Relaxed structures: WMoN2

A uniaxial stress strained WMoN2 along [1-100]. Positive strain is tensile. The atoms and the rest of the lattice relaxed, so that the only stress is the imposed one.

WMoN2 (P-3m1), -1.5% uniaxial strain along [1-100], relaxed in PBEsol (VASP):
{"group": "C2/m", "cell": {"a": 4.832, "b": 2.844, "c": 5.714, "beta": 90.04}, "sites": [["Mo", "2c", 0, 0, 0.5], ["N", "4i", 0.164, 0.5, 0.2491], ["W", "2a", 0, 0, 0]]}

WMoN2 (P-3m1), +1.5% uniaxial strain along [1-100], relaxed in PBEsol (VASP):
{"group": "C2/m", "cell": {"a": 4.979, "b": 2.822, "c": 5.673, "beta": 90.05}, "sites": [["Mo", "2c", 0, 0, 0.5], ["N", "4i", 0.1692, 0.5, 0.7513], ["W", "2a", 0, 0, 0]]}

WMoN2 (P-3m1), +3% uniaxial strain along [1-100], relaxed in PBEsol (VASP):
{"group": "C2/m", "cell": {"a": 5.053, "b": 2.811, "c": 5.654, "beta": 90.1}, "sites": [["Mo", "2c", 0, 0, 0.5], ["N", "4i", 0.1715, 0.5, 0.7514], ["W", "2a", 0, 0, 0]]}

WMoN2 (P-3m1), +3% uniaxial strain along [1-100], other dimensions held, relaxed in PBEsol (VASP):
{"group": "C2/m", "cell": {"a": 5.053, "b": 2.832, "c": 5.694, "beta": 90.0}, "sites": [["Mo", "2c", 0, 0, 0.5], ["N", "4i", 0.1704, 0.5, 0.7517], ["W", "2a", 0, 0, 0]]}
